Relaxed structures: MgPb3S3Se

One point defect at a time was put into MgPb3S3Se: Se vacancy; Mg-on-Pb antisite (site 1 of 3); Pb vacancy (site 2 of 3). The perfect cell has 32 atoms. Its lattice was held, and the atoms relaxed.

A neutral Se vacancy in MgPb3S3Se (R3m), 32-atom cell, relaxed in r2SCAN:
{"group": "R3m", "cell": {"a": 8.213, "c": 41.117}, "sites": [["Mg", "3a", 0, 0, 0.8741], ["Mg", "9b", 0.0079, 0.5039, 0.8752], ["Pb", "3a", 0, 0, 0.13], ["Pb", "3a", 0, 0, 0.3776], ["Pb", "3a", 0, 0, 0.618], ["Pb", "9b", 0.0004, 0.5002, 0.1301], ["Pb", "9b", 0.0199, 0.5099, 0.6201], ["Pb", "9b", 0.1714, 0.3428, 0.7093], ["S", "3a", 0, 0, 0.2412], ["S", "3a", 0, 0, 0.5076], ["S", "3a", 0, 0, 0.7504], ["S", "9b", 0, 0.5, 0.7535], ["S", "9b", 0.0007, 0.5003, 0.5076], ["S", "9b", 0.1675, 0.3349, 0.5742], ["Se", "9b", 0.1668, 0.3336, 0.3311]]}

A neutral Se vacancy in MgPb3S3Se (R3m), 32-atom cell, relaxed in PBEsol:
{"group": "R3m", "cell": {"a": 8.144, "c": 40.568}, "sites": [["Mg", "3a", 0, 0, 0.8742], ["Mg", "9b", 0.0035, 0.5017, 0.8747], ["Pb", "3a", 0, 0, 0.1303], ["Pb", "3a", 0, 0, 0.3778], ["Pb", "3a", 0, 0, 0.618], ["Pb", "9b", 0.0163, 0.5081, 0.62], ["Pb", "9b", 0.1675, 0.335, 0.463], ["Pb", "9b", 0.1733, 0.3467, 0.7092], ["S", "3a", 0, 0, 0.242], ["S", "3a", 0, 0, 0.508], ["S", "3a", 0, 0, 0.7512], ["S", "9b", 0.0004, 0.5002, 0.7535], ["S", "9b", 0.1667, 0.3334, 0.8411], ["S", "9b", 0.1675, 0.3351, 0.5743], ["Se", "9b", 0.1667, 0.3334, 0.3311]]}

A neutral Mg-on-Pb antisite (site 1 of 3) in MgPb3S3Se (R3m), 32-atom cell, relaxed in r2SCAN:
{"group": "R3m", "cell": {"a": 8.213, "c": 41.117}, "sites": [["Mg", "3a", 0, 0, 0.1305], ["Mg", "3a", 0, 0, 0.8752], ["Mg", "9b", 0.0103, 0.5052, 0.8727], ["Pb", "3a", 0, 0, 0.3747], ["Pb", "3a", 0, 0, 0.616], ["Pb", "9b", 0.001, 0.5005, 0.6191], ["Pb", "9b", 0.0027, 0.5014, 0.1303], ["Pb", "9b", 0.169, 0.338, 0.7133], ["S", "3a", 0, 0, 0.2411], ["S", "3a", 0, 0, 0.5071], ["S", "3a", 0, 0, 0.7533], ["S", "9b", 0.0244, 0.5122, 0.7573], ["S", "9b", 0.1674, 0.3348, 0.5725], ["S", "9b", 0.1778, 0.3556, 0.838], ["Se", "3a", 0, 0, 0.9979], ["Se", "9b", 0.0003, 0.5002, 0.9982]]}

A neutral Mg-on-Pb antisite (site 1 of 3) in MgPb3S3Se (R3m), 32-atom cell, relaxed in PBEsol:
{"group": "R3m", "cell": {"a": 8.144, "c": 40.568}, "sites": [["Mg", "3a", 0, 0, 0.1308], ["Mg", "3a", 0, 0, 0.8745], ["Mg", "9b", 0.006, 0.503, 0.8729], ["Pb", "3a", 0, 0, 0.3778], ["Pb", "3a", 0, 0, 0.6177], ["Pb", "9b", 0.0006, 0.5003, 0.6186], ["Pb", "9b", 0.0014, 0.5007, 0.1301], ["Pb", "9b", 0.1684, 0.3368, 0.7123], ["S", "3a", 0, 0, 0.241], ["S", "3a", 0, 0, 0.5074], ["S", "3a", 0, 0, 0.7534], ["S", "9b", 0.0214, 0.5107, 0.7568], ["S", "9b", 0.1675, 0.3349, 0.5727], ["S", "9b", 0.1773, 0.3547, 0.8379], ["Se", "3a", 0, 0, 0.9979], ["Se", "9b", 0.0018, 0.5009, 0.9984]]}

A neutral Pb vacancy (site 2 of 3) in MgPb3S3Se (R3m), 32-atom cell, relaxed in r2SCAN:
{"group": "R3m", "cell": {"a": 8.213, "c": 41.117}, "sites": [["Mg", "3a", 0, 0, 0.373], ["Mg", "9b", 0.0013, 0.5006, 0.3744], ["Pb", "3a", 0, 0, 0.121], ["Pb", "3a", 0, 0, 0.6283], ["Pb", "9b", 0.0049, 0.5024, 0.6292], ["Pb", "9b", 0.1679, 0.3358, 0.4527], ["Pb", "9b", 0.1684, 0.3368, 0.2121], ["S", "3a", 0, 0, 0.0067], ["S", "3a", 0, 0, 0.2532], ["S", "3a", 0, 0, 0.7409], ["S", "9b", 0.006, 0.503, 0.0087], ["S", "9b", 0.0073, 0.5036, 0.254], ["S", "9b", 0.0083, 0.5042, 0.7406], ["Se", "3a", 0, 0, 0.4978], ["Se", "9b", 0.1676, 0.3352, 0.8289]]}

A neutral Pb vacancy (site 2 of 3) in MgPb3S3Se (R3m), 32-atom cell, relaxed in PBEsol:
{"group": "R3m", "cell": {"a": 8.144, "c": 40.568}, "sites": [["Mg", "3a", 0, 0, 0.8736], ["Mg", "9b", 0.0005, 0.5002, 0.8741], ["Pb", "3a", 0, 0, 0.1284], ["Pb", "3a", 0, 0, 0.622], ["Pb", "9b", 0.0048, 0.5024, 0.1288], ["Pb", "9b", 0.168, 0.336, 0.7115], ["Pb", "9b", 0.168, 0.336, 0.9524], ["S", "3a", 0, 0, 0.2408], ["S", "3a", 0, 0, 0.5073], ["S", "3a", 0, 0, 0.7535], ["S", "9b", 0.0035, 0.5017, 0.2408], ["S", "9b", 0.0049, 0.5024, 0.5083], ["S", "9b", 0.0055, 0.5028, 0.754], ["Se", "3a", 0, 0, 0.9976], ["Se", "9b", 0.0022, 0.5011, 0.9967]]}
